TaVTeSe7 (P1)

This crystal was built from TaNbTe8 (P422; itself made from NbTe4 by substitution) by replacing Nb by V, then replacing 87.5% of the Te by Se in an ordered pattern.

Method
We optimised the atoms and lattice with plane-wave PBE in GPAW. For comparison we relaxed it with the machine-learned potential PET-OMat-S.

Computing times, on virtual CPUs of a shared server
Method | k-points | One run
PBE (GPAW) | 5×5×5 | 3 min on 8 CPUs
TPSS (VASP) | 5×5×5 | not given
PET-OMat-S | n/a | under 1 s on 1 CPU
One run is the wall time to compute the 10-atom cell from scratch, at fixed geometry with those k-points, plus any analysis of its bands, orbitals and charges, which differs between methods.

The spins were started parallel, and another order may lie lower.

Structure
{"space_group": "P1 (No. 1)", "abc_angstrom": [5.93, 6.08, 6.471], "angles": [89.79, 89.99, 88.79], "sites": [["V", "1a", 0.0026, 0.9954, 0.007], ["Te", "1a", 0.8461, 0.3461, 0.7567], ["Se", "1a", 0.6703, 0.125, 0.243], ["Se", "1a", 0.3341, 0.8592, 0.2429], ["Se", "1a", 0.1364, 0.3174, 0.2433], ["Se", "1a", 0.6782, 0.8778, 0.757], ["Se", "1a", 0.143, 0.6787, 0.7576], ["Se", "1a", 0.3139, 0.1364, 0.756], ["Se", "1a", 0.8724, 0.6694, 0.2443], ["Ta", "1a", 0.0029, 0.9945, 0.4921]]}

Properties
Property | PBE | PET-OMat-S
Formation energy (eV/atom) | −0.417 | −0.422
Spin moment per atom (μB) | 0.05 | n/a
Volume per atom (Å³) | 23.33 | 22.98
Bulk modulus (GPa) | n/a | 45

It has no band gap in PBE, and the states at the Fermi level are mainly V d and Se p.

Stability
At 0 K, PET-OMat-S finds no imaginary vibration in a supercell of 80 atoms.